Crystal record: Ni6Ga2Cd (C2/m)

This crystal was built from Fe6Ga2Al (C2/m) by replacing Fe by Ni, then replacing Al by Cd.

How was it computed?
Structure relaxed by r2SCAN in our DFT code. Also run on that structure: the hybrid HSE06 (our DFT code). Relaxed separately: PBEsol (our DFT code) and the machine-learned potential PET-OMat-S.

Computing times, on virtual CPUs of a shared Intel Xeon server
Method | k-points | One run
r2SCAN (our DFT code) | 8×8×8 | 3.8 min on 1 CPU
r2SCAN (VASP) | 8×8×8 | not given
PBEsol (our DFT code) | 8×8×8 | 2.9 min on 1 CPU
r2SCAN+rVV10 (our DFT code) | 8×8×8 | 1.7 min on 2 CPUs
HSE06 (our DFT code) | 8×8×8 | 1.8 min on 12 CPUs
HSEsol (our DFT code) | 8×8×8 | 1.7 min on 12 CPUs
PET-OMat-S | n/a | under 1 s on 1 CPU
One run is the wall time to compute the 9-atom cell from scratch, at fixed geometry with those k-points, plus any analysis of its bands, orbitals and charges, which differs between methods.

A machine-learned potential finds that this structure, once disturbed, distorts and gains at least 28 meV per atom. The properties listed below are for a state with no moment on Ni. HSE06 tends to make a metal's bands too wide and its moments too large, so a GGA is often nearer to measurement. The density of states is a broadened average over interpolated bands, and can be 20% or more from the value at the Fermi level itself.

Where are the atoms?
{"space_group": "C2/m (No. 12)", "abc_angstrom": [4.37, 12.874, 4.386], "angles": [90, 117.96, 90], "sites": [["Cd", "2c", 0, 0, 0.5], ["Ni", "4i", 0.3372, 0, 0.1612], ["Ni", "8j", 0.154, 0.3271, 0.3228], ["Ga", "4g", 0, 0.1636, 0]]}

What does the calculation predict?
Property | Method and value
Formation energy (eV/atom) | r2SCAN gives −0.062, PBEsol gives −0.122, PET-OMat-S gives −0.094
Volume per atom (Å³) | r2SCAN gives 12.11, PBEsol gives 12.00, PET-OMat-S gives 12.54
Density of states at E_F (states/eV per atom) | r2SCAN gives 0.87, HSE06 gives 0.44, PBEsol gives 0.90
Highest phonon at Γ (cm⁻¹) | PBEsol gives 261, PET-OMat-S gives 252

It has no band gap in r2SCAN, and the states at the Fermi level are mainly Ni d. It has none in HSE06 or HSEsol either.

What is known of its stability?
At 0 K, PBEsol finds it unstable, with imaginary vibration at the zone centre (down to 65i cm⁻¹).